Relaxed structures: SnGe2

In SnGe2, every Sn atom was replaced by Si or Pb. Each began in the structure of SnGe2, and the atoms and the lattice relaxed within its symmetry.

SnGe2 (P-3m1), relaxed in r2SCAN (our DFT code):
{"group": "P-3m1", "cell": {"a": 4.233, "c": 10.376}, "sites": [["Ge", "2d", "1/3", "2/3", 0.2268], ["Ge", "2d", "1/3", "2/3", 0.4639], ["Sn", "2c", 0, 0, 0.1367]]}

SnGe2 (P-3m1), relaxed in AM05 (VASP):
{"group": "P-3m1", "cell": {"a": 4.243, "c": 10.409}, "sites": [["Ge", "2d", "1/3", "2/3", 0.2263], ["Ge", "2d", "1/3", "2/3", 0.4639], ["Sn", "2c", 0, 0, 0.1362]]}

SiGe2 (P-3m1), relaxed in r2SCAN (our DFT code):
{"group": "P-3m1", "cell": {"a": 3.953, "c": 9.676}, "sites": [["Ge", "2d", "1/3", "2/3", 0.2028], ["Ge", "2d", "1/3", "2/3", 0.4567], ["Si", "2c", 0, 0, 0.1215]]}

SiGe2 (P-3m1), relaxed in AM05 (VASP):
{"group": "P-3m1", "cell": {"a": 3.967, "c": 9.709}, "sites": [["Ge", "2d", "1/3", "2/3", 0.2022], ["Ge", "2d", "1/3", "2/3", 0.4564], ["Si", "2c", 0, 0, 0.1209]]}

PbGe2 (P-3m1), relaxed in r2SCAN (our DFT code):
{"group": "P-3m1", "cell": {"a": 4.32, "c": 10.691}, "sites": [["Ge", "2d", "1/3", "2/3", 0.2353], ["Ge", "2d", "1/3", "2/3", 0.4653], ["Pb", "2c", 0, 0, 0.1399]]}

PbGe2 (P-3m1), relaxed in AM05 (VASP):
{"group": "P-3m1", "cell": {"a": 4.33, "c": 10.732}, "sites": [["Ge", "2d", "1/3", "2/3", 0.2351], ["Ge", "2d", "1/3", "2/3", 0.4655], ["Pb", "2c", 0, 0, 0.1389]]}

PbGe2 (P-3m1), held on the lattice of SnGe2, relaxed in r2SCAN (our DFT code):
{"group": "P-3m1", "cell": {"a": 4.233, "c": 10.376}, "sites": [["Ge", "2d", "1/3", "2/3", 0.2342], ["Ge", "2d", "1/3", "2/3", 0.4665], ["Pb", "2c", 0, 0, 0.1394]]}

PbGe2 (P-3m1), held on the lattice of SnGe2, relaxed in AM05 (VASP):
{"group": "P-3m1", "cell": {"a": 4.243, "c": 10.409}, "sites": [["Ge", "2d", "1/3", "2/3", 0.2341], ["Ge", "2d", "1/3", "2/3", 0.4669], ["Pb", "2c", 0, 0, 0.1384]]}
